Relaxed structures: NbP6O12

Biaxial strain was applied to NbP6O12 in the (0001) plane. Positive strain is tensile. Indices refer to the conventional cell of the ordered crystal (R-3). The atoms and the rest of the lattice relaxed, so that the only stress is the imposed one.

NbP6O12 (R-3), relaxed in r2SCAN+D3(BJ) (VASP):
{"group": "R-3", "cell": {"a": 10.138, "c": 9.19}, "sites": [["Nb", "3a", 0, 0, 0], ["O", "18f", 0.0352, 0.877, 0.3486], ["O", "18f", 0.038, 0.8676, 0.8689], ["P", "18f", 0.0412, 0.8556, 0.6961]]}

NbP6O12 (R-3), relaxed in rev-vdW-DF2 (VASP):
{"group": "R-3", "cell": {"a": 10.134, "c": 9.244}, "sites": [["Nb", "3a", 0, 0, 0], ["O", "18f", 0.0345, 0.8745, 0.3488], ["O", "18f", 0.0366, 0.8655, 0.8698], ["P", "18f", 0.0405, 0.8528, 0.6958]]}

NbP6O12 (R-3), -1.2% biaxial strain in the (0001) plane, relaxed in r2SCAN+D3(BJ) (VASP):
{"group": "R-3", "cell": {"a": 10.016, "c": 9.2}, "sites": [["Nb", "3a", 0, 0, 0], ["O", "18f", 0.0351, 0.8752, 0.3485], ["O", "18f", 0.0377, 0.8657, 0.8688], ["P", "18f", 0.0412, 0.8535, 0.6961]]}

NbP6O12 (R-3), -1.2% biaxial strain in the (0001) plane, relaxed in rev-vdW-DF2 (VASP):
{"group": "R-3", "cell": {"a": 10.011, "c": 9.252}, "sites": [["Nb", "3a", 0, 0, 0], ["O", "18f", 0.0345, 0.8727, 0.3487], ["O", "18f", 0.0363, 0.8636, 0.8697], ["P", "18f", 0.0405, 0.8507, 0.6958]]}

NbP6O12 (R-3), +1.2% biaxial strain in the (0001) plane, relaxed in r2SCAN+D3(BJ) (VASP):
{"group": "R-3", "cell": {"a": 10.259, "c": 9.185}, "sites": [["Nb", "3a", 0, 0, 0], ["O", "18f", 0.0354, 0.8787, 0.3486], ["O", "18f", 0.0384, 0.8695, 0.869], ["P", "18f", 0.0414, 0.8578, 0.6961]]}

NbP6O12 (R-3), +1.2% biaxial strain in the (0001) plane, relaxed in rev-vdW-DF2 (VASP):
{"group": "R-3", "cell": {"a": 10.255, "c": 9.237}, "sites": [["Nb", "3a", 0, 0, 0], ["O", "18f", 0.0346, 0.8762, 0.3488], ["O", "18f", 0.0369, 0.8674, 0.8699], ["P", "18f", 0.0405, 0.8549, 0.6958]]}

NbP6O12 (R-3), +2.4% biaxial strain in the (0001) plane, relaxed in r2SCAN+D3(BJ) (VASP):
{"group": "R-3", "cell": {"a": 10.381, "c": 9.183}, "sites": [["Nb", "3a", 0, 0, 0], ["O", "18f", 0.0355, 0.8805, 0.3485], ["O", "18f", 0.0386, 0.8714, 0.869], ["P", "18f", 0.0415, 0.8599, 0.6962]]}

NbP6O12 (R-3), +2.4% biaxial strain in the (0001) plane, relaxed in rev-vdW-DF2 (VASP):
{"group": "R-3", "cell": {"a": 10.376, "c": 9.236}, "sites": [["Nb", "3a", 0, 0, 0], ["O", "18f", 0.0348, 0.878, 0.3488], ["O", "18f", 0.0373, 0.8693, 0.87], ["P", "18f", 0.0407, 0.8571, 0.696]]}

NbP6O12 (R-3), +2.4% biaxial strain in the (0001) plane, other dimensions held, relaxed in r2SCAN+D3(BJ) (VASP):
{"group": "R-3", "cell": {"a": 10.381, "c": 9.191}, "sites": [["Nb", "3a", 0, 0, 0], ["O", "18f", 0.0354, 0.8804, 0.3483], ["O", "18f", 0.0385, 0.8713, 0.8691], ["P", "18f", 0.0415, 0.8599, 0.6964]]}

NbP6O12 (R-3), +2.4% biaxial strain in the (0001) plane, other dimensions held, relaxed in rev-vdW-DF2 (VASP):
{"group": "R-3", "cell": {"a": 10.376, "c": 9.243}, "sites": [["Nb", "3a", 0, 0, 0], ["O", "18f", 0.0346, 0.8779, 0.3486], ["O", "18f", 0.0371, 0.8693, 0.87], ["P", "18f", 0.0405, 0.857, 0.6962]]}
